Relaxed structures: Ca2Mg4Zn

Films of Ca2Mg4Zn with (0001) faces were cut to different thicknesses. Each has the bulk's composition, and bare surfaces. Indices refer to the conventional cell of the ordered crystal (R-3m). The in-plane lattice was held at the bulk's, and all atoms relaxed.

Ca2Mg4Zn (R-3m), relaxed in PBEsol (our DFT code):
{"group": "R-3m", "cell": {"a": 5.209, "c": 22.148}, "sites": [["Ca", "6c", 0, 0, 0.2865], ["Mg", "6c", 0, 0, 0.1323], ["Mg", "6c", 0, 0, 0.435], ["Zn", "3a", 0, 0, 0]]}

Ca2Mg4Zn (R-3m), relaxed in vdW-DF2 (VASP):
{"group": "R-3m", "cell": {"a": 5.266, "c": 22.918}, "sites": [["Ca", "6c", 0, 0, 0.286], ["Mg", "6c", 0, 0, 0.1354], ["Mg", "6c", 0, 0, 0.4363], ["Zn", "3a", 0, 0, 0]]}

Ca2Mg4Zn (R-3m), relaxed in LDA (CP2K):
{"group": "R-3m", "cell": {"a": 5.176, "c": 22.036}, "sites": [["Ca", "6c", 0, 0, 0.2868], ["Mg", "6c", 0, 0, 0.1314], ["Mg", "6c", 0, 0, 0.4345], ["Zn", "3a", 0, 0, 0]]}

The (0001) surface of Ca2Mg4Zn (R-3m), 7.4 Å film, relaxed in r2SCAN (our DFT code):
7
Lattice="5.2527 0 0 -2.6263 4.5489 0 0 0 18.8707" pbc="T T F"
Mg 2.626 1.516 6.742
Mg 0 3.033 6.951
Ca 0 0 8.396
Zn 2.626 1.516 9.435
Ca 0 3.033 10.475
Mg 0 0 11.92
Mg 2.626 1.516 12.129

The (0001) surface of Ca2Mg4Zn (R-3m), 7.4 Å film, relaxed in PBEsol (our DFT code):
7
Lattice="5.2093 0 0 -2.6046 4.5114 0 0 0 18.8707" pbc="T T F"
Mg 2.605 1.504 6.74
Mg 0 3.008 7.021
Ca 0 0 8.409
Zn 2.605 1.504 9.435
Ca 0 3.008 10.462
Mg 0 0 11.85
Mg 2.605 1.504 12.13

The (0001) surface of Ca2Mg4Zn (R-3m), 7.4 Å film, relaxed in vdW-DF2 (VASP):
7
Lattice="5.2637 0 0 -2.6319 4.5585 0 0 0 18.8707" pbc="T T F"
Mg 2.632 1.52 6.66
Mg 0 3.039 6.89
Ca 0 0 8.354
Zn 2.632 1.52 9.435
Ca 0 3.039 10.517
Mg 0 0 11.981
Mg 2.632 1.52 12.211

The (0001) surface of Ca2Mg4Zn (R-3m), 7.4 Å film, relaxed in LDA (CP2K):
7
Lattice="5.1754 0 0 -2.5877 4.4821 0 0 0 18.8707" pbc="T T F"
Mg 2.588 1.494 6.757
Mg 0 2.988 6.989
Ca 0 0 8.425
Zn 2.588 1.494 9.435
Ca 0 2.988 10.446
Mg 0 0 11.882
Mg 2.588 1.494 12.114

The (0001) surface of Ca2Mg4Zn (R-3m), 14.8 Å film, relaxed in r2SCAN (our DFT code):
14
Lattice="5.2527 0 0 -2.6263 4.5489 0 0 0 26.2574" pbc="T T F"
Mg 0 3.033 6.626
Mg 2.626 1.516 6.948
Ca 0 0 8.239
Zn 2.626 1.516 9.731
Ca 0 3.033 10.259
Mg 0 0 11.631
Mg 2.626 1.516 12.499
Mg 0 3.033 13.758
Mg 0 0 14.627
Ca 2.626 1.516 15.998
Zn 0 3.033 16.527
Ca 0 0 18.019
Mg 0 3.033 19.31
Mg 2.626 1.516 19.631

The (0001) surface of Ca2Mg4Zn (R-3m), 14.8 Å film, relaxed in PBEsol (our DFT code):
14
Lattice="5.2093 0 0 -2.6046 4.5114 0 0 0 26.2574" pbc="T T F"
Mg 0 3.008 6.703
Mg 2.605 1.504 6.966
Ca 0 0 8.288
Zn 2.605 1.504 9.746
Ca 0 3.008 10.288
Mg 0 0 11.628
Mg 2.605 1.504 12.505
Mg 0 3.008 13.753
Mg 0 0 14.629
Ca 2.605 1.504 15.969
Zn 0 3.008 16.512
Ca 0 0 17.969
Mg 0 3.008 19.291
Mg 2.605 1.504 19.555

The (0001) surface of Ca2Mg4Zn (R-3m), 14.8 Å film, relaxed in vdW-DF2 (VASP):
14
Lattice="5.2637 0 0 -2.6319 4.5585 0 0 0 26.2574" pbc="T T F"
Mg 0 3.039 6.556
Mg 2.632 1.52 6.654
Ca 0 0 8.145
Zn 2.632 1.52 9.58
Ca 0 3.039 10.31
Mg 0 0 11.63
Mg 2.632 1.52 12.476
Mg 0 3.039 13.782
Mg 0 0 14.628
Ca 2.632 1.52 15.948
Zn 0 3.039 16.677
Ca 0 0 18.112
Mg 0 3.039 19.604
Mg 2.632 1.52 19.701

The (0001) surface of Ca2Mg4Zn (R-3m), 14.8 Å film, relaxed in LDA (CP2K):
14
Lattice="5.1754 0 0 -2.5877 4.4821 0 0 0 26.2574" pbc="T T F"
Mg 0 2.988 6.741
Mg 2.588 1.494 6.934
Ca 0 0 8.318
Zn 2.588 1.494 9.72
Ca 0 2.988 10.311
Mg 0 0 11.633
Mg 2.588 1.494 12.477
Mg 0 2.988 13.78
Mg 0 0 14.625
Ca 2.588 1.494 15.946
Zn 0 2.988 16.537
Ca 0 0 17.94
Mg 0 2.988 19.324
Mg 2.588 1.494 19.516

The (0001) surface of Ca2Mg4Zn (R-3m), 22.2 Å film, relaxed in r2SCAN (our DFT code):
21
Lattice="5.2527 0 0 -2.6263 4.5489 0 0 0 33.6442" pbc="T T F"
Mg 0 3.033 6.546
Mg 2.626 1.516 6.863
Ca 0 0 8.147
Zn 2.626 1.516 9.645
Ca 0 3.033 10.219
Mg 0 0 11.502
Mg 2.626 1.516 12.419
Mg 0 3.033 13.85
Mg 0 0 14.438
Ca 2.626 1.516 15.805
Zn 0 3.033 16.822
Ca 0 0 17.84
Mg 2.626 1.516 19.207
Mg 0 3.033 19.794
Mg 0 0 21.225
Mg 2.626 1.516 22.142
Ca 0 3.033 23.425
Zn 0 0 23.999
Ca 2.626 1.516 25.497
Mg 0 0 26.781
Mg 0 3.033 27.098

The (0001) surface of Ca2Mg4Zn (R-3m), 22.2 Å film, relaxed in PBEsol (our DFT code):
21
Lattice="5.2093 0 0 -2.6046 4.5114 0 0 0 33.6442" pbc="T T F"
Mg 0 3.008 6.609
Mg 2.605 1.504 6.87
Ca 0 0 8.199
Zn 2.605 1.504 9.666
Ca 0 3.008 10.249
Mg 0 0 11.513
Mg 2.605 1.504 12.44
Mg 0 3.008 13.84
Mg 0 0 14.462
Ca 2.605 1.504 15.81
Zn 0 3.008 16.822
Ca 0 0 17.835
Mg 2.605 1.504 19.182
Mg 0 3.008 19.804
Mg 0 0 21.204
Mg 2.605 1.504 22.131
Ca 0 3.008 23.395
Zn 0 0 23.978
Ca 2.605 1.504 25.445
Mg 0 0 26.775
Mg 0 3.008 27.035

The (0001) surface of Ca2Mg4Zn (R-3m), 22.2 Å film, relaxed in vdW-DF2 (VASP):
21
Lattice="5.2637 0 0 -2.6319 4.5585 0 0 0 33.6442" pbc="T T F"
Mg 0 3.039 6.38
Mg 2.632 1.52 6.459
Ca 0 0 7.978
Zn 2.632 1.52 9.417
Ca 0 3.039 10.172
Mg 0 0 11.449
Mg 2.632 1.52 12.339
Mg 0 3.039 13.696
Mg 0 0 14.401
Ca 2.632 1.52 15.754
Zn 0 3.039 16.822
Ca 0 0 17.89
Mg 2.632 1.52 19.243
Mg 0 3.039 19.948
Mg 0 0 21.305
Mg 2.632 1.52 22.195
Ca 0 3.039 23.472
Zn 0 0 24.227
Ca 2.632 1.52 25.666
Mg 0 0 27.186
Mg 0 3.039 27.264
